Relaxed structures: SnSi5C3Ge3

In SnSi5C3Ge3, one C atom in 12 (site 1 of 3) was replaced by B, P or As. All runs used one cell of 48 atoms, in which the atoms and the lattice relaxed.

B substituting for C (site 1 of 3) in SnSi5C3Ge3 (Pmm2), 1 in 12, relaxed in r2SCAN:
{"group": "Fmm2", "cell": {"a": 7.126, "b": 14.134, "c": 31.066}, "sites": [["B", "4a", 0, 0, 0.2072], ["C", "4a", 0, 0, 0.7065], ["C", "8c", 0, 0.2488, 0.7062], ["C", "16e", 0.249, 0.1265, 0.621], ["C", "16e", 0.2496, 0.1245, 0.9619], ["Ge", "4a", 0, 0, 0.0427], ["Ge", "4a", 0, 0, 0.3815], ["Ge", "4a", 0, 0, 0.5425], ["Ge", "4a", 0, 0, 0.8817], ["Ge", "8c", 0, 0.2481, 0.3825], ["Ge", "8c", 0, 0.2494, 0.0419], ["Ge", "16e", 0.2465, 0.125, 0.787], ["Si", "8b", 0.25, 0.25, 0.0897], ["Si", "8b", 0.25, 0.25, 0.2371], ["Si", "8b", 0.25, 0.25, 0.4303], ["Si", "8c", 0, 0.1244, 0.9945], ["Si", "8c", 0, 0.1247, 0.3332], ["Si", "8c", 0, 0.1249, 0.4946], ["Si", "8c", 0, 0.1273, 0.8349], ["Si", "8d", 0.2414, 0, 0.7374], ["Si", "8d", 0.2498, 0, 0.5903], ["Si", "8d", 0.25, 0, 0.9298], ["Sn", "8c", 0, 0.1244, 0.1633], ["Sn", "8c", 0, 0.1249, 0.6633]]}

B substituting for C (site 1 of 3) in SnSi5C3Ge3 (Pmm2), 1 in 12, relaxed in PBEsol:
{"group": "Fmm2", "cell": {"a": 7.096, "b": 14.063, "c": 31.105}, "sites": [["B", "4a", 0, 0, 0.2071], ["C", "4a", 0, 0, 0.7061], ["C", "8c", 0, 0.2488, 0.706], ["C", "16e", 0.249, 0.1264, 0.6209], ["C", "16e", 0.2496, 0.1244, 0.9623], ["Ge", "4a", 0, 0, 0.0427], ["Ge", "4a", 0, 0, 0.3818], ["Ge", "4a", 0, 0, 0.5425], ["Ge", "4a", 0, 0, 0.882], ["Ge", "8c", 0, 0.2475, 0.383], ["Ge", "8c", 0, 0.2493, 0.0419], ["Ge", "16e", 0.2459, 0.1251, 0.7868], ["Si", "8b", 0.25, 0.25, 0.09], ["Si", "8b", 0.25, 0.25, 0.2363], ["Si", "8b", 0.25, 0.25, 0.4314], ["Si", "8c", 0, 0.1242, 0.9941], ["Si", "8c", 0, 0.1247, 0.3331], ["Si", "8c", 0, 0.1248, 0.4941], ["Si", "8c", 0, 0.1278, 0.8351], ["Si", "8d", 0.2412, 0, 0.7367], ["Si", "8d", 0.2497, 0, 0.5907], ["Si", "8d", 0.2499, 0, 0.4307], ["Sn", "8c", 0, 0.1244, 0.163], ["Sn", "8c", 0, 0.1249, 0.663]]}

P substituting for C (site 1 of 3) in SnSi5C3Ge3 (Pmm2), 1 in 12, relaxed in r2SCAN:
{"group": "Fmm2", "cell": {"a": 7.208, "b": 14.348, "c": 30.825}, "sites": [["C", "4a", 0, 0, 0.7063], ["C", "8c", 0, 0.2474, 0.7056], ["C", "16e", 0.2464, 0.1259, 0.6204], ["C", "16e", 0.2491, 0.1244, 0.9621], ["Ge", "4a", 0, 0, 0.0423], ["Ge", "4a", 0, 0, 0.3817], ["Ge", "4a", 0, 0, 0.542], ["Ge", "4a", 0, 0, 0.8816], ["Ge", "8c", 0, 0.247, 0.383], ["Ge", "8c", 0, 0.2493, 0.0411], ["Ge", "16e", 0.2455, 0.1292, 0.7877], ["P", "4a", 0, 0, 0.2086], ["Si", "8b", 0.25, 0.25, 0.0883], ["Si", "8b", 0.25, 0.25, 0.2369], ["Si", "8b", 0.25, 0.25, 0.4306], ["Si", "8c", 0, 0.124, 0.994], ["Si", "8c", 0, 0.1241, 0.3338], ["Si", "8c", 0, 0.1244, 0.494], ["Si", "8c", 0, 0.1288, 0.8361], ["Si", "8d", 0.2126, 0, 0.7437], ["Si", "8d", 0.2494, 0, 0.5894], ["Si", "8d", 0.2496, 0, 0.9297], ["Sn", "8c", 0, 0.1239, 0.6631], ["Sn", "8c", 0, 0.137, 0.1589]]}

P substituting for C (site 1 of 3) in SnSi5C3Ge3 (Pmm2), 1 in 12, relaxed in PBEsol:
{"group": "Fmm2", "cell": {"a": 7.184, "b": 14.29, "c": 30.814}, "sites": [["C", "4a", 0, 0, 0.2059], ["C", "8c", 0, 0.2474, 0.2053], ["C", "16e", 0.2463, 0.1258, 0.1202], ["C", "16e", 0.2491, 0.1243, 0.4623], ["Ge", "4a", 0, 0, 0.042], ["Ge", "4a", 0, 0, 0.3817], ["Ge", "4a", 0, 0, 0.5424], ["Ge", "4a", 0, 0, 0.882], ["Ge", "8c", 0, 0.2464, 0.8835], ["Ge", "8c", 0, 0.2493, 0.5411], ["Ge", "16e", 0.245, 0.1301, 0.2875], ["P", "4a", 0, 0, 0.7091], ["Si", "8b", 0.25, 0.25, 0.0886], ["Si", "8b", 0.25, 0.25, 0.236], ["Si", "8b", 0.25, 0.25, 0.4314], ["Si", "8c", 0, 0.1238, 0.4937], ["Si", "8c", 0, 0.1241, 0.8337], ["Si", "8c", 0, 0.1244, 0.9936], ["Si", "8c", 0, 0.1294, 0.3363], ["Si", "8d", 0.2108, 0, 0.2437], ["Si", "8d", 0.2492, 0, 0.0897], ["Si", "8d", 0.2494, 0, 0.4304], ["Sn", "8c", 0, 0.1238, 0.1628], ["Sn", "8c", 0, 0.1366, 0.6587]]}

As substituting for C (site 1 of 3) in SnSi5C3Ge3 (Pmm2), 1 in 12, relaxed in r2SCAN:
{"group": "Fmm2", "cell": {"a": 7.223, "b": 14.364, "c": 30.881}, "sites": [["As", "4a", 0, 0, 0.2909], ["C", "4a", 0, 0, 0.7935], ["C", "8c", 0, 0.2466, 0.7945], ["C", "16e", 0.2457, 0.1263, 0.88], ["C", "16e", 0.2489, 0.1242, 0.5379], ["Ge", "4a", 0, 0, 0.1183], ["Ge", "4a", 0, 0, 0.4577], ["Ge", "4a", 0, 0, 0.6184], ["Ge", "4a", 0, 0, 0.9581], ["Ge", "8c", 0, 0.2462, 0.1165], ["Ge", "8c", 0, 0.2491, 0.4593], ["Ge", "16e", 0.2442, 0.1302, 0.7119], ["Si", "8b", 0.25, 0.25, 0.0692], ["Si", "8b", 0.25, 0.25, 0.2633], ["Si", "8b", 0.25, 0.25, 0.4122], ["Si", "8c", 0, 0.1236, 0.5061], ["Si", "8c", 0, 0.124, 0.1662], ["Si", "8c", 0, 0.1243, 0.006], ["Si", "8c", 0, 0.1299, 0.6633], ["Si", "8d", 0.2055, 0, 0.7549], ["Si", "8d", 0.2492, 0, 0.9108], ["Si", "8d", 0.2495, 0, 0.5704], ["Sn", "8c", 0, 0.1234, 0.8371], ["Sn", "8c", 0, 0.1395, 0.3422]]}

As substituting for C (site 1 of 3) in SnSi5C3Ge3 (Pmm2), 1 in 12, relaxed in PBEsol:
{"group": "Fmm2", "cell": {"a": 7.201, "b": 14.302, "c": 30.87}, "sites": [["As", "4a", 0, 0, 0.7099], ["C", "4a", 0, 0, 0.2059], ["C", "8c", 0, 0.2467, 0.2051], ["C", "16e", 0.2455, 0.1262, 0.1198], ["C", "16e", 0.2488, 0.124, 0.4623], ["Ge", "4a", 0, 0, 0.0419], ["Ge", "4a", 0, 0, 0.3816], ["Ge", "4a", 0, 0, 0.5424], ["Ge", "4a", 0, 0, 0.8819], ["Ge", "8c", 0, 0.2453, 0.884], ["Ge", "8c", 0, 0.249, 0.5407], ["Ge", "16e", 0.2434, 0.1312, 0.2879], ["Si", "8b", 0.25, 0.25, 0.0881], ["Si", "8b", 0.25, 0.25, 0.2356], ["Si", "8b", 0.25, 0.25, 0.4316], ["Si", "8c", 0, 0.1234, 0.4936], ["Si", "8c", 0, 0.124, 0.8336], ["Si", "8c", 0, 0.1242, 0.9935], ["Si", "8c", 0, 0.1307, 0.337], ["Si", "8d", 0.2027, 0, 0.2453], ["Si", "8d", 0.249, 0, 0.0895], ["Si", "8d", 0.2493, 0, 0.4302], ["Sn", "8c", 0, 0.1233, 0.1626], ["Sn", "8c", 0, 0.1388, 0.6577]]}
